Crystal record: Zr6GeP2 (P-62m)

This crystal was built from Zr6SiSb2 (P-62m) by replacing Sb by P, then replacing Si by Ge.

How was it computed?
We optimised the atoms and lattice with plane-wave r2SCAN in our DFT code, keeping the symmetry. For comparison we relaxed it with the hybrid HSE06 (our DFT code), PBEsol (Quantum ESPRESSO) and the machine-learned potential SevenNet-0.

Computing times, on virtual CPUs of a shared Intel Xeon server
Method | k-points | One run
r2SCAN (our DFT code) | 6×6×9 | 1.8 min on 1 CPU
r2SCAN (VASP) | 6×6×9 | not given
PBEsol (Quantum ESPRESSO) | 6×6×9 | not given
r2SCAN+SOC (our DFT code) | 6×6×9 | 4.2 min on 2 CPUs
HSE06 (our DFT code) | 6×6×9 | 3.8 min on 8 CPUs
SevenNet-0 | n/a | under 1 s on 1 CPU
One run is the wall time to compute the 9-atom cell from scratch, at fixed geometry with those k-points, plus any analysis of its bands, orbitals and charges, which differs between methods.

The formation energy's elemental references include orthorhombic P. HSE06 tends to make a metal's bands too wide and its moments too large, so a GGA is often nearer to measurement. The density of states is a broadened average over interpolated bands, and can be 20% or more from the value at the Fermi level itself.

Where are the atoms?
The crystal is hexagonal, P-62m (No. 189), with a = 7.216 Å, c = 3.842 Å. Its sites are Ge 1a (0, 0, 0); Zr 3f (0, 0.4117, 0), 3g (0, 0.7410, 1/2); P 2d (1/3, 2/3, 1/2).

What is known of its stability?
At 0 K, SevenNet-0 finds no imaginary vibration in a supercell of 18 atoms.

What does the calculation predict?
Property | Method and value
Formation energy (eV/atom) | r2SCAN gives −1.025, HSE06 gives −1.056, PBEsol gives −1.004, SevenNet-0 gives −0.917
Volume per atom (Å³) | r2SCAN gives 19.25, HSE06 gives 19.03, PBEsol gives 18.69, SevenNet-0 gives 19.40
Bulk modulus (GPa) | SevenNet-0 gives 133
Density of states at E_F (states/eV per atom) | r2SCAN gives 0.28, HSE06 gives 0.22, PBEsol gives 0.33

It has no band gap in r2SCAN, and the states at the Fermi level are mainly Zr d. It has none in HSE06 either.